Crystal record: AuCuIn (I4mm)

The starting structure is a calculated one from the Alexandria database (agm001833779).

How was it computed?
We optimised the atoms and lattice with plane-wave r2SCAN in VASP, keeping the symmetry. We then ran the hybrid HSE06 (VASP) on the result. For comparison we relaxed it with PBEsol (VASP) and the machine-learned potential PET-OMat-S.

Computing times, on virtual CPUs of a shared Intel Xeon server
Method | k-points | One run
r2SCAN (VASP) | 12×12×12 | not given
r2SCAN (GPAW) | 12×12×12 | 1.7 min on 8 CPUs
PBEsol (VASP) | 12×12×12 | not given
MS-PBEl (VASP) | 12×12×12 | not given
LAK (VASP) | 12×12×12 | not given
HSE06 (VASP) | 12×12×12 | not given
PET-OMat-S | n/a | under 1 s on 1 CPU
One run is the wall time to compute the 3-atom cell from scratch, at fixed geometry with those k-points, plus any analysis of its bands, orbitals and charges, which differs between methods. HSE06 (VASP) takes its exact exchange from every second k-point along each axis.

HSE06 tends to make a metal's bands too wide and its moments too large, so a GGA is often nearer to measurement. The density of states is a broadened average over interpolated bands, and can be 20% or more from the value at the Fermi level itself. The k-mesh alone can make changes of about 3% in the density of states, so its trend here is hardly resolved.

Where are the atoms?
The crystal is tetragonal (I4mm). Its primitive cell in POSCAR format:
AuCuIn
1.0
-3.4641 0 0
0 3.4641 0
1.7321 -1.7321 -4.2689
Cu In Au
1 1 1
Direct
0.0003 0.0003 0.0007
0.3318 0.3318 0.6636
0.6558 0.6558 0.3116

What is known of its stability?
At 0 K, PBEsol finds no imaginary vibration at the zone centre, though PET-OMat-S finds a vibration that is very soft or unstable.

What does the calculation predict?
Formation energy (eV/atom): r2SCAN gives −0.079, PBEsol gives −0.074, PET-OMat-S gives −0.065
Bulk modulus (GPa): PBEsol gives 116, PET-OMat-S gives 85
Density of states within 0.4 eV of E_F (states/eV per atom): r2SCAN gives 0.28, PBEsol gives 0.29, HSE06 gives 0.24
Shear modulus (GPa): PBEsol gives 20, PET-OMat-S gives 16